Relaxed structures: TaNbAsP

One point defect at a time was put into TaNbAsP: P vacancy (next to 4 Nb and 2 Ta); As vacancy (site 2 of 2); Nb-on-Ta antisite (site 2 of 2). The perfect cell has 32 atoms. Its lattice was held, and the atoms relaxed.

A neutral P vacancy (next to 4 Nb and 2 Ta) in TaNbAsP (Pc), 32-atom cell, relaxed in r2SCAN:
31
Lattice="2.4004 0 5.7912 -7.1943 0 5.7884 0 -9.5936 0" pbc="T T T"
As -1.206 -6.604 1.916
As -1.204 -1.778 1.924
Nb -1.185 -8.999 2.898
Nb 1.184 -6.574 2.895
Ta -1.167 -4.213 2.898
As -2.413 -7.789 4.819
P -4.787 -5.41 4.842
P 0.005 -5.403 4.839
As -2.364 -2.946 4.828
P -4.778 -0.601 4.848
Ta -4.84 -7.825 5.79
Ta -0.056 -7.762 5.797
Ta -7.17 -5.376 5.777
Ta -2.362 -5.362 5.792
Nb -0.007 -3.079 5.807
Nb -4.81 -3.028 5.774
Nb -7.106 -0.589 5.811
Nb -2.4 -0.556 5.801
P -1.166 -9.004 7.705
As -3.603 -6.612 7.709
P -5.992 -4.189 7.718
P -1.183 -4.181 7.748
As -3.603 -1.805 7.71
P -6.015 -9.026 7.783
Ta -6.003 -1.808 8.639
Nb -3.571 -9.018 8.696
Nb -1.216 -6.57 8.683
Ta -3.579 -4.224 8.693
Ta -1.218 -1.771 8.692
As -4.854 -7.829 10.631
As -4.827 -2.96 10.6

A neutral P vacancy (next to 4 Nb and 2 Ta) in TaNbAsP (Pc), 32-atom cell, relaxed in PBEsol:
31
Lattice="2.3891 0 5.7215 -7.1567 0 5.7171 0 -9.5464 0" pbc="T T T"
As -1.2 -6.579 1.893
As -1.2 -1.771 1.901
Ta 1.177 -1.785 2.833
Nb -1.179 -8.957 2.861
Nb 1.176 -6.538 2.856
Ta -1.159 -4.196 2.859
As -2.405 -7.751 4.76
P -4.756 -5.383 4.786
P 0.011 -5.379 4.785
As -2.356 -2.934 4.773
P -4.754 -0.601 4.795
Ta -4.815 -7.787 5.718
Ta -0.053 -7.744 5.716
Ta -7.127 -5.348 5.705
Ta -2.346 -5.339 5.719
Nb -0.005 -3.055 5.73
Nb -4.786 -3.014 5.702
Nb -7.08 -0.585 5.732
Nb -2.377 -0.554 5.725
P -1.162 -8.957 7.621
As -3.583 -6.581 7.62
P -5.956 -4.162 7.632
As -3.591 -1.792 7.615
P -5.985 -8.974 7.687
P -1.173 -4.161 7.653
Nb -3.551 -8.974 8.586
Nb -1.208 -6.536 8.573
Ta -3.555 -4.201 8.584
Ta -1.216 -1.763 8.583
As -4.822 -7.785 10.497
As -4.795 -2.947 10.48

A neutral As vacancy (site 2 of 2) in TaNbAsP (Pc), 32-atom cell, relaxed in r2SCAN:
31
Lattice="2.4004 0 5.7912 -7.1943 0 5.7884 0 -9.5936 0" pbc="T T T"
As -1.204 -6.603 1.908
As -1.227 -1.812 1.947
Nb -1.172 -9.015 2.896
Nb 1.18 -6.568 2.889
Ta -1.178 -4.221 2.906
Ta 1.171 -1.779 2.885
As -2.427 -7.791 4.821
P -4.782 -5.38 4.834
P 0.017 -5.405 4.842
As -2.431 -2.95 4.842
P 0.001 -0.622 4.832
P -4.776 -0.646 4.864
Ta -4.835 -7.826 5.787
Ta -0.041 -7.831 5.788
Ta -7.146 -5.359 5.788
Ta -2.361 -5.363 5.795
Nb -4.798 -3.015 5.842
Nb -0.014 -3.029 5.784
Nb -7.172 -0.577 5.804
Nb -2.37 -0.568 5.816
P -5.954 -9.024 7.735
P -1.203 -9.003 7.735
As -3.602 -6.622 7.716
P -5.97 -4.168 7.748
P -1.221 -4.146 7.738
Nb -3.553 -9.063 8.67
Nb -1.218 -6.56 8.677
Ta -3.574 -4.223 8.673
Ta -1.26 -1.767 8.668
As -4.802 -7.794 10.596
As -4.762 -2.962 10.577

A neutral As vacancy (site 2 of 2) in TaNbAsP (Pc), 32-atom cell, relaxed in PBEsol:
31
Lattice="2.3891 0 5.7215 -7.1567 0 5.7171 0 -9.5464 0" pbc="T T T"
As -1.199 -6.575 1.887
As -1.223 -1.803 1.927
Ta 1.178 -1.768 2.842
Nb -1.169 -8.972 2.86
Nb 1.172 -6.534 2.85
Ta -1.166 -4.203 2.868
As -2.417 -7.757 4.766
P 0.023 -5.38 4.789
P -4.749 -5.347 4.777
As -2.416 -2.934 4.78
P -4.754 -0.639 4.812
P 0 -0.624 4.777
Ta -4.813 -7.781 5.712
Ta -0.04 -7.795 5.714
Ta -7.107 -5.334 5.713
Ta -2.346 -5.339 5.721
Nb -0.011 -3.015 5.709
Nb -7.139 -0.571 5.731
Nb -2.361 -0.568 5.748
Nb -4.766 -2.995 5.777
P -5.931 -8.968 7.644
P -1.195 -8.954 7.646
As -3.582 -6.592 7.63
P -1.201 -4.134 7.646
P -5.937 -4.15 7.658
Nb -3.538 -9.03 8.558
Nb -1.21 -6.53 8.57
Ta -3.549 -4.19 8.56
Ta -1.269 -1.76 8.555
As -4.779 -7.757 10.461
As -4.734 -2.944 10.459

A neutral Nb-on-Ta antisite (site 2 of 2) in TaNbAsP (Pc), 32-atom cell, relaxed in r2SCAN:
32
Lattice="2.4004 0 5.7912 -7.1943 0 5.7884 0 -9.5936 0" pbc="T T T"
As -1.208 -6.606 1.924
As -1.215 -1.81 1.929
Nb -1.173 -9.016 2.902
Nb 1.179 -6.568 2.895
Ta -1.166 -4.223 2.901
Ta 1.17 -1.771 2.894
As -2.412 -7.784 4.824
P -4.784 -5.408 4.84
P 0.006 -5.406 4.843
As -2.407 -2.988 4.815
P -4.79 -0.608 4.839
P 0.008 -0.604 4.842
Ta -4.823 -7.825 5.785
Ta -0.027 -7.819 5.789
Nb -7.163 -5.372 5.795
Ta -2.366 -5.371 5.795
Nb -4.816 -3.029 5.787
Nb -0.02 -3.023 5.784
Nb -7.168 -0.579 5.796
Nb -2.371 -0.578 5.796
P -5.988 -8.986 7.735
P -1.19 -8.988 7.736
As -3.606 -6.605 7.71
P -5.982 -4.185 7.744
P -1.187 -4.187 7.736
As -3.613 -1.809 7.718
Nb -3.569 -9.015 8.69
Nb -1.216 -6.568 8.682
Ta -3.56 -4.22 8.69
Ta -1.228 -1.773 8.682
As -4.808 -7.785 10.615
As -4.803 -2.988 10.605

A neutral Nb-on-Ta antisite (site 2 of 2) in TaNbAsP (Pc), 32-atom cell, relaxed in PBEsol:
32
Lattice="2.3891 0 5.7215 -7.1567 0 5.7171 0 -9.5464 0" pbc="T T T"
As -1.2 -6.576 1.903
As -1.211 -1.8 1.905
Nb -1.167 -8.973 2.863
Nb 1.173 -6.535 2.857
Ta -1.157 -4.202 2.863
Ta 1.162 -1.762 2.857
As -2.4 -7.746 4.765
P -4.757 -5.382 4.785
P 0.014 -5.379 4.789
As -2.395 -2.97 4.76
P -4.766 -0.608 4.786
P 0.008 -0.604 4.789
Ta -4.799 -7.788 5.712
Ta -0.028 -7.781 5.716
Nb -7.124 -5.345 5.721
Ta -2.351 -5.344 5.721
Nb -4.792 -3.015 5.712
Nb -0.02 -3.009 5.711
Nb -7.132 -0.574 5.722
Nb -2.359 -0.573 5.723
P -5.956 -8.94 7.646
P -1.184 -8.941 7.648
As -3.586 -6.576 7.621
P -1.175 -4.166 7.646
As -3.595 -1.799 7.624
P -5.948 -4.165 7.65
Nb -3.55 -8.973 8.582
Nb -1.209 -6.535 8.573
Ta -3.54 -4.2 8.58
Ta -1.222 -1.763 8.574
As -4.783 -7.746 10.487
As -4.778 -2.972 10.481
